Computed properties of HfTa2Si3C6 (P3m1)

This crystal was built from TaSiC2 (P3m1; itself made from SiC by substitution) by replacing 33.3% of the Ta by V in an ordered pattern, then replacing V by Hf.

The geometry is from PBE (420 eV cutoff) under symmetry constraints. Values from the machine-learned potential PET-OMAD-S follow a separate relaxation.

Computing times, on virtual CPUs of a shared Intel Xeon (Granite Rapids) server
Method | k-points | One run
PBE | 11×11×2 | 58 s on 1 CPU
r2SCAN+D3(BJ)+SOC | 11×11×2 | 12 min on 1 CPU
PET-OMAD-S | n/a | under 1 s on 1 CPU
One run is the wall time to compute the 12-atom cell from scratch, at fixed geometry with those k-points, plus any analysis of its bands, orbitals and charges, which differs between methods.

The density of states is a broadened average over interpolated bands, and can be 20% or more from the value at the Fermi level itself. The formation energy's elemental references include diamond-cubic C.

The crystal is trigonal (P3m1). Its primitive cell in extended XYZ format, in Å:
12
Lattice="3.2729 0 0 -1.6364 2.8344 0 0 0 16.4131" pbc="T T T"
C 0 0 14.501
C 0 0 6.417
C 0 1.89 11.376
C 1.636 0.945 3.469
C 1.636 0.945 8.883
C 0 1.89 0.509
Si 1.636 0.945 10.829
Si 0 0 8.308
Si 0 0 16.376
Hf 0 1.89 13.632
Ta 1.636 0.945 5.546
Ta 0 1.89 2.674

Method | Formation energy (eV/atom) | Volume per atom (Å³) | Bulk modulus (GPa) | Density of states within 0.4 eV of E_F (states/eV per atom)
PBE | −0.031 | 12.69 | n/a | 0.19
PET-OMAD-S | −0.006 | 12.47 | 193 | n/a

It has no band gap in PBE, and the states at the Fermi level are mainly Ta d.

At 0 K, PET-OMAD-S finds no imaginary vibration in a supercell of 48 atoms.